Relaxed structures from a DFT study of interstitial Ru in GaP (F-43m)

They can include metastable forms and reference structures, such as a clean host or a free molecule. Learned potentials proposed many of the starting structures, and made any amorphous part.

A periodic cell (Ga64P64Ru, atomic moments summing to 1.7 μB), relaxed in r2SCAN:
129
Lattice="-10.904 0 10.904 0 10.904 10.904 -10.904 10.904 0" pbc="T T T"
Ga -2.727 0.001 2.727
Ga -5.451 2.726 2.726
Ga -8.177 5.456 2.723
Ga -2.726 5.453 2.725
Ga -10.904 8.18 2.726
Ga -8.18 10.905 2.725
P -4.089 4.09 4.089
P -6.814 6.817 4.088
P -9.54 9.541 4.09
P -12.267 12.268 4.088
Ga -8.177 2.724 5.454
Ga -2.727 2.726 5.451
Ga -10.907 5.455 5.453
Ga -5.452 5.454 5.451
Ga -8.177 8.178 5.453
Ga -10.904 10.905 5.45
P -6.815 4.09 6.814
P -9.542 6.817 6.816
P -4.088 6.817 6.813
P -12.266 9.542 6.812
P -6.815 9.543 6.814
P -14.994 12.267 6.812
P -9.539 12.267 6.81
P -12.269 14.993 6.812
Ga -10.903 2.726 8.178
Ga -5.453 2.725 8.175
Ga -8.178 5.454 8.178
Ga -2.724 5.455 8.175
Ga -10.909 8.177 8.178
Ga -5.453 8.179 8.176
Ga -13.616 10.919 8.167
Ga -8.178 10.908 8.177
Ga -2.726 10.905 8.179
Ga -10.915 13.618 8.164
Ga -16.276 8.262 8.258
Ga -8.258 16.278 8.258
P -9.541 4.09 9.541
P -12.268 6.81 9.541
P -6.816 6.817 9.541
P -9.535 9.534 9.535
P -4.09 9.541 9.54
P -17.721 12.269 9.54
P -12.266 12.27 9.545
P -6.81 12.266 9.539
P -14.999 15 9.534
P -12.268 17.722 9.542
P -14.95 9.583 9.585
P -9.581 14.951 9.582
Ga -10.904 0.001 10.902
Ga -13.63 2.728 10.904
Ga -8.179 2.726 10.903
Ga -10.904 5.453 10.904
Ga -5.453 5.456 10.906
Ga -13.616 8.167 10.918
Ga -8.179 8.176 10.909
Ga -2.726 8.181 10.904
Ga -16.368 10.919 10.919
Ga -10.896 10.899 10.896
Ga -5.451 10.905 10.904
Ga -13.638 13.638 10.896
Ga -8.164 13.618 10.915
Ga -10.917 16.369 10.917
P -12.267 4.091 12.267
P -14.993 6.81 12.265
P -9.541 6.81 12.27
P -17.723 9.541 12.268
P -12.268 9.55 12.267
P -6.812 9.541 12.265
P -20.446 12.267 12.266
P -14.989 12.269 12.268
P -9.545 12.269 12.266
P -4.088 12.268 12.267
P -17.721 14.993 12.264
P -12.267 14.989 12.267
P -6.812 14.994 12.269
P -14.993 17.723 12.267
P -9.541 17.723 12.268
P -12.267 20.447 12.267
Ga -10.904 2.728 13.629
Ga -16.355 8.177 13.624
Ga -10.919 8.168 13.614
Ga -13.639 10.898 13.638
Ga -8.166 10.919 13.615
Ga -16.37 13.618 13.619
Ga -10.897 13.639 13.637
Ga -19.079 16.355 13.636
Ga -13.618 16.368 13.617
Ga -16.355 19.084 13.635
P -9.585 9.585 14.949
P -12.265 6.81 14.992
P -14.999 9.534 15
P -17.725 12.267 14.994
P -12.269 12.27 14.987
P -6.813 12.268 14.993
P -20.448 14.995 14.99
P -14.954 14.952 14.954
P -9.535 14.999 14.999
P -17.718 17.723 14.982
P -12.267 17.722 14.992
P -14.992 20.447 14.992
Ga -8.259 8.263 16.273
Ga -16.279 16.281 16.277
Ga -13.624 8.177 16.355
Ga -16.356 10.909 16.357
Ga -10.92 10.92 16.367
Ga -19.084 13.64 16.354
Ga -13.619 13.618 16.369
Ga -21.801 16.357 16.358
Ga -13.635 19.084 16.355
Ga -16.356 21.803 16.355
P -12.268 9.542 17.722
P -14.994 12.267 17.725
P -9.541 12.267 17.722
P -17.719 14.985 17.718
P -12.265 14.992 17.721
P -20.454 17.723 17.72
Ru -17.725 17.736 17.72
P -14.983 17.723 17.717
P -17.72 20.457 17.719
Ga -16.355 13.64 19.083
Ga -13.636 16.357 19.079
Ga -21.803 19.083 19.083
Ga -19.082 21.804 19.082
P -12.267 12.268 20.446
P -14.99 14.995 20.447
P -20.446 20.447 20.445
P -17.721 17.723 20.454
Ga -16.359 16.356 21.8
Ga -19.084 19.084 21.801

A periodic cell (Ga64P64Ru, charge -2), relaxed in r2SCAN:
129
Lattice="-10.904 0 10.904 0 10.904 10.904 -10.904 10.904 0" pbc="T T T"
Ga -5.433 5.435 0.018
Ga -2.725 -0.002 2.724
P -4.086 4.093 4.085
P -6.814 6.823 4.086
P -9.543 9.549 4.086
P -12.27 12.278 4.084
Ga -5.441 0.017 5.441
Ga -0.023 5.432 5.431
Ga -5.449 5.458 5.448
Ga -8.179 8.185 5.447
Ga -10.908 10.913 5.447
Ga -2.728 2.732 5.46
Ga -10.904 5.457 5.451
Ga -13.635 8.18 5.455
P -6.814 4.096 6.813
P -9.539 6.822 6.817
P -4.086 6.823 6.813
P -6.816 9.544 6.817
P -12.269 9.551 6.815
P -14.989 12.281 6.816
P -9.544 12.272 6.814
P -12.279 14.988 6.821
Ga -8.176 0.003 8.176
Ga -5.455 2.727 8.183
Ga -13.64 5.468 8.171
Ga -8.179 5.454 8.179
Ga -2.715 5.468 8.184
Ga -10.909 8.184 8.177
Ga -5.447 8.185 8.179
Ga -13.643 10.907 8.186
Ga -8.178 10.913 8.178
Ga -10.899 13.646 8.187
P -9.544 4.096 9.544
P -12.271 6.825 9.544
P -6.817 6.822 9.539
P -15.018 9.538 9.519
P -9.54 9.544 9.54
P -4.087 9.55 9.544
P -17.721 12.276 9.548
P -12.266 12.271 9.538
P -6.816 12.274 9.544
P -14.992 15.003 9.538
P -9.533 15.014 9.53
P -12.254 17.733 9.544
Ga -10.907 0.008 10.905
Ga -13.629 2.732 10.895
Ga -10.91 5.458 10.908
Ga -5.451 5.458 10.903
Ga -13.65 8.197 10.895
Ga -8.178 8.184 10.909
Ga -16.358 10.905 10.898
Ga -10.906 10.911 10.906
Ga -5.45 10.914 10.908
Ga -19.077 13.636 10.907
Ga -13.63 13.635 10.901
Ga -8.188 13.648 10.897
Ga -10.898 16.364 10.898
Ga -13.624 19.081 10.902
P -12.272 4.092 12.271
P -14.985 6.821 12.275
P -9.545 6.824 12.27
P -12.266 9.544 12.264
P -17.728 9.552 12.257
P -6.816 9.55 12.269
P -20.444 12.277 12.268
P -14.99 12.269 12.265
P -9.539 12.271 12.265
P -4.084 12.278 12.27
P -17.718 15.005 12.27
P -12.264 14.995 12.265
P -6.82 14.989 12.277
P -14.994 17.725 12.267
P -9.546 17.734 12.257
P -12.271 20.448 12.27
Ga -10.895 2.731 13.627
Ga -13.632 5.47 13.63
Ga -8.174 5.466 13.638
Ga -16.361 8.193 13.616
Ga -10.898 8.195 13.647
Ga -5.455 8.18 13.635
Ga -19.075 10.911 13.624
Ga -13.629 10.905 13.629
Ga -8.186 10.908 13.643
Ga -16.355 13.633 13.627
Ga -10.901 13.634 13.63
Ga -5.461 13.637 13.629
Ga -13.628 16.358 13.627
Ga -8.185 16.37 13.618
Ga -10.905 19.082 13.625
P -12.277 6.82 14.984
P -14.994 9.543 14.995
P -9.524 9.539 15.013
P -17.718 12.272 14.995
P -12.265 12.269 14.99
P -6.814 12.281 14.988
P -20.44 14.99 14.984
P -14.991 14.995 14.991
P -9.539 15.003 14.993
P -17.715 17.728 14.998
P -12.269 17.725 14.995
P -14.987 20.447 14.987
Ga -13.614 8.193 16.363
Ga -16.354 10.909 16.355
Ga -10.898 10.905 16.358
Ga -19.076 13.64 16.36
Ga -13.627 13.632 16.355
Ga -8.183 13.63 16.358
Ga -16.359 16.362 16.358
Ga -19.063 19.063 16.39
P -20.543 17.685 17.642
P -12.253 9.55 17.731
P -14.994 12.272 17.72
P -9.549 12.277 17.722
P -17.721 15.001 17.719
P -12.271 15.005 17.718
P -15.002 17.73 17.714
P -17.697 20.554 17.679
Ru -18.986 18.908 18.991
Ga -13.624 10.909 19.076
Ga -16.361 13.641 19.075
Ga -10.908 13.636 19.077
Ga -19.073 16.382 19.068
Ga -21.767 19.071 19.076
Ga -16.4 19.065 19.06
P -12.27 12.277 20.444
P -14.984 14.99 20.438
P -17.654 17.681 20.544
P -20.466 20.501 20.47
Ga -19.073 19.073 21.775

A periodic cell (Ga64P64Ru, charge -1, atomic moments summing to 0.8 μB), relaxed in r2SCAN:
129
Lattice="-10.904 0 10.904 0 10.904 10.904 -10.904 10.904 0" pbc="T T T"
Ga -0.057 0.079 0.032
Ga -2.725 0 2.727
Ga -5.45 8.176 2.726
Ga -8.178 10.894 2.721
P -4.087 4.088 4.086
P -6.816 6.811 4.09
P -9.544 9.535 4.088
P -12.265 12.268 4.09
Ga -5.422 0.077 5.397
Ga -0.003 5.45 5.449
Ga -8.176 13.617 5.441
Ga -8.183 2.723 5.464
Ga -10.905 5.452 5.451
Ga -5.448 5.453 5.45
Ga -8.178 8.176 5.45
Ga -2.721 8.176 5.455
Ga -10.905 10.903 5.45
Ga -5.451 10.899 5.451
Ga -13.622 13.635 5.455
P -6.812 4.091 6.815
P -9.54 6.814 6.816
P -4.086 6.81 6.819
P -12.267 9.535 6.812
P -6.815 9.535 6.817
P -14.98 12.283 6.819
P -9.541 12.26 6.815
P -12.269 14.988 6.818
Ga -10.892 2.723 8.173
Ga -5.453 2.727 8.182
Ga -8.177 5.452 8.179
Ga -16.351 8.216 8.152
Ga -10.905 8.176 8.178
Ga -5.448 8.176 8.179
Ga -19.053 10.889 8.209
Ga -13.634 10.894 8.178
Ga -8.178 10.9 8.178
Ga -2.719 10.89 8.174
Ga -10.915 13.617 8.18
Ga -5.445 13.619 8.174
Ga -8.191 16.278 8.164
Ga -13.624 16.351 8.185
Ga -10.885 19.077 8.192
P -9.54 4.092 9.543
P -12.266 6.811 9.54
P -6.814 6.815 9.541
P -14.992 9.535 9.545
P -9.539 9.535 9.541
P -4.086 9.535 9.546
P -17.712 12.267 9.547
P -12.275 12.255 9.544
P -6.814 12.261 9.542
P -14.995 14.991 9.543
P -12.261 17.704 9.543
P -9.561 14.96 9.556
Ga -8.174 2.727 10.902
Ga -10.905 5.453 10.908
Ga -19.109 8.219 10.91
Ga -13.63 8.176 10.905
Ga -8.176 8.176 10.908
Ga -16.356 10.898 10.903
Ga -10.905 10.899 10.905
Ga -5.449 10.903 10.907
Ga -13.632 13.628 10.906
Ga -8.182 13.619 10.91
Ga -10.905 16.348 10.91
Ga -16.354 16.355 10.905
Ga -13.619 19.073 10.901
P -12.27 4.088 12.268
P -14.998 6.811 12.262
P -9.536 6.811 12.27
P -17.714 9.536 12.268
P -12.265 9.536 12.27
P -6.81 9.535 12.27
P -20.44 12.283 12.28
P -14.989 12.26 12.27
P -9.543 12.255 12.274
P -4.09 12.271 12.266
P -17.716 14.99 12.265
P -12.269 14.985 12.275
P -6.822 15 12.258
P -14.992 17.72 12.267
P -9.536 17.708 12.267
P -12.275 20.446 12.276
Ga -13.634 5.456 13.626
Ga -10.901 8.176 13.634
Ga -13.625 10.902 13.635
Ga -8.181 10.89 13.636
Ga -21.804 13.636 13.637
Ga -16.353 13.628 13.628
Ga -10.904 13.625 13.636
Ga -5.458 13.647 13.613
Ga -19.074 16.35 13.634
Ga -13.629 16.356 13.63
Ga -8.184 16.352 13.631
Ga -16.358 19.074 13.64
Ga -10.901 19.076 13.622
P -12.272 6.811 14.988
P -14.99 9.536 14.995
P -9.536 9.526 15.003
P -17.715 12.255 14.984
P -12.256 12.255 15.003
P -6.827 12.297 14.966
P -20.442 14.988 14.991
P -14.984 14.985 14.991
P -9.542 14.988 15.001
P -17.715 17.703 14.996
P -12.267 17.721 14.993
P -14.984 20.446 14.986
Ga -10.889 10.891 16.371
Ga -13.623 13.625 16.356
Ga -16.349 16.348 16.354
Ga -19.069 19.075 16.369
Ga -13.638 19.076 16.359
P -17.596 20.462 17.583
P -12.255 9.525 17.724
P -9.52 12.244 17.74
P -14.985 12.255 17.717
P -17.704 14.96 17.698
P -12.259 14.988 17.718
P -20.448 17.656 17.712
P -14.992 17.708 17.724
Ga -13.628 16.352 19.076
Ru -19.055 19.318 19.109
P -12.295 12.298 20.432
P -15.003 15.002 20.438
P -17.758 17.68 20.407
P -20.579 20.467 20.571
Ga -13.648 13.648 21.802
Ga -16.378 16.376 21.788

A periodic cell (Ga64P64Ru, charge +1, atomic moments summing to 0.9 μB), relaxed in r2SCAN:
129
Lattice="-10.904 0 10.904 0 10.904 10.904 -10.904 10.904 0" pbc="T T T"
Ga -0.004 0.011 0.007
Ga -2.72 2.724 0.003
Ga -2.717 0.012 2.717
Ga -5.441 2.744 2.712
Ga -0.002 2.724 2.721
Ga -8.178 5.459 2.725
Ga -10.907 8.181 2.725
Ga -5.449 8.174 2.725
Ga -8.184 10.89 2.714
P -4.081 4.096 4.085
P -6.814 6.815 4.088
P -9.543 9.536 4.086
P -12.262 12.269 4.087
Ga -5.428 0.059 5.433
Ga -8.18 2.746 5.45
Ga -2.703 2.748 5.443
Ga -5.447 5.455 5.449
Ga -8.179 8.178 5.449
Ga -10.917 10.888 5.444
Ga -5.446 10.888 5.449
Ga -8.192 13.585 5.434
Ga -10.909 5.46 5.453
Ga -2.718 8.172 5.454
P -6.813 4.099 6.815
P -9.541 6.815 6.814
P -4.085 6.815 6.815
P -12.283 9.523 6.809
P -6.813 9.534 6.814
P -9.55 12.24 6.813
P -14.975 12.301 6.814
P -12.244 15.016 6.811
Ga -8.195 0.06 8.196
Ga -10.922 2.748 8.185
Ga -5.445 2.747 8.179
Ga -8.18 5.455 8.18
Ga -2.716 5.462 8.176
Ga -10.908 8.173 8.175
Ga -5.448 8.178 8.179
Ga -16.303 8.344 8.246
Ga -13.61 10.929 8.155
Ga -8.18 10.888 8.179
Ga -2.709 10.887 8.185
Ga -10.92 13.607 8.155
Ga -5.433 13.584 8.193
Ga -8.235 16.2 8.252
P -9.545 4.095 9.544
P -12.28 6.81 9.531
P -6.813 6.815 9.54
P -9.547 9.532 9.544
P -4.083 9.535 9.543
P -6.812 12.239 9.549
P -12.266 12.268 9.543
P -14.983 15.005 9.543
P -12.248 17.726 9.534
P -14.94 9.604 9.593
P -17.714 12.3 9.552
P -9.587 14.922 9.594
Ga -8.184 2.744 10.917
Ga -10.908 5.453 10.903
Ga -5.448 5.46 10.904
Ga -13.614 8.164 10.919
Ga -8.177 8.173 10.903
Ga -16.377 10.929 10.923
Ga -10.9 10.904 10.901
Ga -5.442 10.89 10.915
Ga -13.63 13.635 10.901
Ga -8.151 13.604 10.924
Ga -10.912 16.367 10.916
Ga -13.623 19.085 10.904
P -12.265 4.089 12.266
P -14.995 6.81 12.261
P -9.535 6.81 12.272
P -17.718 9.526 12.257
P -12.265 9.546 12.267
P -6.81 9.525 12.276
P -20.443 12.269 12.269
P -14.987 12.268 12.265
P -9.542 12.268 12.268
P -4.086 12.269 12.264
P -17.717 15.01 12.276
P -12.265 14.991 12.266
P -6.811 15.01 12.257
P -14.994 17.725 12.274
P -9.535 17.725 12.259
P -12.264 20.447 12.266
Ga -13.622 5.453 13.629
Ga -10.916 8.164 13.614
Ga -13.63 10.903 13.631
Ga -8.152 10.93 13.611
Ga -16.377 13.604 13.609
Ga -10.9 13.635 13.631
Ga -13.617 16.366 13.616
Ga -19.086 16.354 13.655
Ga -16.342 19.093 13.656
P -9.588 9.604 14.941
P -14.94 14.922 14.94
P -12.25 6.81 15.002
P -14.983 9.532 14.989
P -17.717 12.239 14.983
P -12.263 12.267 14.989
P -6.813 12.298 14.982
P -20.437 14.973 14.991
P -9.546 15.004 14.99
P -17.706 17.716 15.047
P -12.28 17.725 14.999
P -14.993 20.477 14.988
Ga -8.225 8.343 16.286
Ga -16.292 16.201 16.28
Ga -21.757 16.359 16.349
Ga -13.67 19.094 16.341
Ga -10.919 10.929 16.378
Ga -13.61 13.605 16.378
P -12.246 9.522 17.724
P -14.979 12.238 17.721
P -9.553 12.3 17.718
P -17.716 14.914 17.718
P -12.285 15.014 17.722
P -20.362 17.717 17.732
Ru -17.716 17.737 17.718
P -15.069 17.719 17.705
P -17.716 20.541 17.718
Ga -13.675 16.359 19.086
Ga -21.761 19.094 19.095
P -12.267 12.268 20.445
P -14.996 14.972 20.444
P -17.726 17.717 20.39
P -20.438 20.477 20.448
Ga -16.347 16.354 21.78
Ga -19.091 19.093 21.781

A periodic cell (Ga27P27Ru, atomic moments summing to 1.6 μB), relaxed in r2SCAN:
55
Lattice="-8.178 0 8.178 0 8.178 8.178 -8.178 8.178 0" pbc="T T T"
Ga -5.408 2.729 2.733
Ga -8.157 5.443 2.729
Ga -5.416 8.088 2.747
Ga -10.843 8.178 2.736
P -4.034 4.08 4.093
P -6.79 6.774 4.118
P -9.468 9.525 4.101
Ga -10.83 10.903 5.436
Ga -8.13 2.741 5.458
Ga -5.407 5.432 5.457
Ga -10.862 5.45 5.479
Ga -13.571 8.201 5.462
Ga -8.13 8.16 5.478
Ga -5.423 10.9 5.551
P -6.755 4.079 6.83
P -9.487 6.797 6.842
P -4.065 6.848 6.783
P -12.18 9.545 6.811
P -9.478 12.273 6.794
P -6.792 9.523 6.86
Ga -2.639 5.535 8.087
Ga -13.493 10.941 8.136
Ga -10.845 2.728 8.207
Ga -8.114 5.438 8.199
Ga -13.587 5.458 8.204
Ga -10.858 8.168 8.193
Ga -5.404 8.179 8.204
Ga -8.151 10.913 8.193
P -15.02 9.385 9.532
P -9.513 9.545 9.548
P -12.121 12.404 9.521
P -9.49 15 9.534
P -9.471 4.079 9.567
P -12.203 6.795 9.561
P -6.774 6.818 9.561
P -4.035 9.538 9.561
P -6.779 12.266 9.552
Ru -13.651 10.8 10.618
Ga -10.839 5.441 10.917
Ga -8.138 8.196 10.911
Ga -10.867 10.922 10.873
Ga -13.563 13.673 10.905
Ga -16.299 10.929 10.962
P -9.499 6.832 12.268
P -6.769 9.547 12.279
P -12.29 9.562 12.293
P -14.921 12.296 12.34
P -9.516 12.26 12.283
P -12.205 15.007 12.296
Ga -10.873 8.212 13.605
Ga -16.301 13.683 13.636
P -9.514 9.553 14.976
P -12.21 12.275 15.04
P -14.924 15.003 14.999
Ga -8.184 8.157 16.283

A periodic cell (Ga27P27Ru, atomic moments summing to 1.6 μB), relaxed in r2SCAN:
55
Lattice="-8.178 0 8.178 0 8.178 8.178 -8.178 8.178 0" pbc="T T T"
Ga -2.735 2.751 0.07
Ga -0.053 2.691 2.727
Ga -5.465 8.174 2.72
Ga -2.782 5.501 2.764
P -4.112 4.077 4.089
P -6.835 6.814 4.074
P -9.581 9.513 4.077
Ga -8.128 2.738 5.442
Ga -2.752 2.707 5.442
Ga -0.024 5.417 5.437
Ga -5.44 5.502 5.425
Ga -2.794 8.149 5.398
Ga -8.192 8.179 5.439
Ga -5.464 10.895 5.449
P -6.782 4.161 6.802
P -9.564 6.822 6.8
P -4.095 6.816 6.823
P -12.296 9.516 6.795
P -6.826 9.527 6.811
P -9.566 12.238 6.809
Ru -8.345 2.558 8.07
Ga -5.467 2.698 8.146
Ga -2.76 5.416 8.171
Ga -8.203 5.509 8.179
Ga -10.925 8.178 8.173
Ga -5.459 8.18 8.179
Ga -8.191 10.89 8.174
Ga -5.451 13.593 8.178
Ga -8.187 16.21 8.181
P -12.292 6.811 9.528
P -15.01 9.489 9.535
P -9.555 9.528 9.538
P -4.091 9.528 9.547
P -12.293 12.236 9.54
P -6.827 12.246 9.543
P -9.564 4.182 9.607
P -6.813 6.82 9.55
P -9.575 14.928 9.555
Ga -5.475 5.424 10.897
Ga -8.19 8.177 10.905
Ga -10.913 10.894 10.903
Ga -5.46 10.891 10.901
Ga -8.191 13.6 10.916
Ga -10.931 16.319 10.898
P -12.296 9.531 12.248
P -9.547 6.813 12.273
P -6.813 9.525 12.266
P -15.015 12.234 12.252
P -9.548 12.24 12.283
P -12.286 14.953 12.265
Ga -10.914 13.609 13.636
Ga -13.649 16.32 13.619
P -9.556 9.368 14.938
P -12.261 12.233 14.999
P -14.987 14.925 14.975

A periodic cell (Ga27P27Ru, atomic moments summing to 1.6 μB), relaxed in r2SCAN:
55
Lattice="-8.178 0 8.178 0 8.178 8.178 -8.178 8.178 0" pbc="T T T"
Ga -5.453 2.728 2.726
Ga -8.172 5.51 2.74
P -4.077 4.076 4.079
P -6.778 6.829 4.104
P -9.546 9.544 4.083
Ga -8.181 2.732 5.449
Ga -5.451 0.006 5.452
Ga -5.453 5.389 5.454
Ga -8.231 8.214 5.499
Ru -5.425 8.387 5.468
Ga -10.899 10.908 5.454
P -6.827 4.075 6.829
P -9.549 6.799 6.824
P -4.132 6.824 6.802
P -12.26 9.543 6.814
P -9.555 12.299 6.807
P -6.947 9.572 6.925
Ga -8.182 5.447 8.185
Ga -13.618 5.458 8.17
Ga -2.727 5.507 8.155
Ga -16.348 8.187 8.181
Ga -10.89 8.195 8.178
Ga -5.504 8.191 8.223
Ga -13.626 10.904 8.176
Ga -2.73 10.901 8.178
Ga -8.205 11.027 8.238
P -9.54 4.079 9.542
P -12.24 6.8 9.521
P -14.98 9.543 9.544
P -4.101 9.542 9.538
P -9.534 9.568 9.536
P -12.282 12.32 9.497
P -9.54 15.009 9.538
P -6.842 6.803 9.566
P -6.794 12.318 9.579
Ga -10.863 11.032 10.827
Ga -10.898 5.447 10.901
Ga -5.459 5.458 10.909
Ga -13.576 8.192 10.861
Ga -8.193 8.198 10.91
Ga -2.733 8.185 10.899
Ga -16.35 10.902 10.905
P -12.129 9.583 12.133
P -9.533 6.802 12.264
P -6.816 9.547 12.27
P -14.986 12.253 12.271
P -9.519 12.301 12.271
P -12.269 14.996 12.266
Ga -10.855 8.233 13.578
Ga -13.615 10.91 13.624
Ga -16.344 13.633 13.629
Ga -10.91 13.633 13.628
P -9.532 9.548 14.999
P -12.265 12.255 14.988
P -14.987 14.997 14.995

A periodic cell (Ga64P64Ru, charge -2), relaxed in r2SCAN:
129
Lattice="-10.904 0 10.904 0 10.904 10.904 -10.904 10.904 0" pbc="T T T"
Ga -0.002 0.003 0
Ga -8.176 8.175 0.001
Ga -2.728 0.001 2.726
Ga -2.731 5.444 2.729
Ga -10.903 8.178 2.73
Ga -5.454 8.169 2.731
P -4.095 4.076 4.095
P -6.823 6.809 4.088
P -9.54 9.544 4.09
P -12.265 12.263 4.085
Ga -5.454 5.449 5.453
Ga -0.009 5.444 5.454
Ga -10.897 5.451 5.454
Ga -13.627 8.185 5.465
Ga -8.182 8.171 5.454
Ga -2.732 8.169 5.453
Ga -10.91 10.9 5.463
Ga -13.63 13.621 5.455
P -6.815 4.082 6.815
P -9.54 6.812 6.811
P -4.09 6.809 6.822
P -12.251 9.525 6.828
P -6.789 9.53 6.789
P -14.99 12.254 6.818
P -9.537 12.28 6.799
P -12.266 14.978 6.827
Ga -8.123 10.938 8.121
Ga -8.181 -0.001 8.181
Ga -10.9 2.736 8.186
Ga -8.179 5.458 8.178
Ga -16.352 8.179 8.181
Ga -10.861 8.176 8.195
Ga -5.454 8.17 8.182
Ga -0.003 8.176 8.175
Ga -13.618 10.889 8.184
Ga -16.352 13.625 8.177
Ga -10.912 13.599 8.195
Ga -13.629 16.349 8.18
Ga -8.18 16.349 8.178
P -9.443 9.668 9.435
P -9.545 4.104 9.543
P -12.356 6.805 9.512
P -6.813 6.813 9.54
P -14.999 9.544 9.546
P -4.089 9.545 9.538
P -17.726 12.27 9.543
P -6.801 12.28 9.538
P -14.989 14.986 9.543
P -9.544 14.98 9.541
P -12.266 17.717 9.544
P -12.262 12.232 9.564
Ru -10.716 8.15 10.727
Ga -13.626 2.742 10.914
Ga -8.189 2.736 10.899
Ga -10.889 5.51 10.888
Ga -5.453 5.454 10.896
Ga -13.645 8.162 10.909
Ga -8.192 8.182 10.865
Ga -2.731 8.178 10.902
Ga -10.883 10.816 10.885
Ga -16.358 10.907 10.9
Ga -5.463 10.899 10.909
Ga -13.625 13.614 10.897
Ga -8.197 13.6 10.91
Ga -10.905 16.346 10.904
Ga -5.455 16.348 10.911
P -12.259 4.116 12.257
P -15.008 6.801 12.282
P -17.72 9.54 12.269
P -12.315 9.529 12.312
P -6.827 9.528 12.254
P -9.563 12.234 12.262
P -20.45 12.269 12.27
P -14.999 12.27 12.267
P -4.087 12.264 12.263
P -17.716 14.99 12.26
P -12.27 14.988 12.269
P -6.827 14.978 12.264
P -14.991 17.717 12.269
P -9.545 17.717 12.265
P -12.267 20.441 12.266
P -9.517 6.801 12.354
Ga -10.916 2.743 13.624
Ga -10.91 8.163 13.642
Ga -5.463 8.184 13.625
Ga -19.081 10.908 13.63
Ga -13.628 10.905 13.625
Ga -8.185 10.891 13.619
Ga -16.361 13.63 13.623
Ga -10.898 13.615 13.624
Ga -5.456 13.622 13.63
Ga -8.18 16.349 13.626
Ga -19.079 16.351 13.631
Ga -13.632 16.353 13.634
P -12.283 6.802 15.006
P -14.991 9.534 14.989
P -9.547 9.544 14.998
P -17.718 12.269 14.995
P -12.269 12.269 14.996
P -6.818 12.255 14.992
P -20.449 14.99 14.998
P -14.998 14.988 14.995
P -9.543 14.987 14.987
P -17.716 17.717 14.998
P -12.268 17.719 14.995
P -14.99 20.441 14.99
Ga -16.344 10.894 16.343
Ga -19.092 13.638 16.349
Ga -8.182 8.18 16.351
Ga -10.9 10.907 16.356
Ga -13.625 13.629 16.357
Ga -8.178 13.626 16.352
Ga -16.358 16.365 16.355
Ga -16.355 21.801 16.355
P -12.269 9.541 17.718
P -14.996 12.27 17.716
P -9.542 12.27 17.726
P -17.717 14.993 17.715
P -12.264 14.989 17.715
P -20.447 17.714 17.72
P -15 17.716 17.715
P -17.724 20.442 17.724
Ga -13.631 10.908 19.078
Ga -16.352 13.637 19.09
Ga -13.634 16.352 19.079
P -12.27 12.27 20.448
P -15 14.989 20.448
P -17.721 17.713 20.445
P -20.449 20.439 20.448
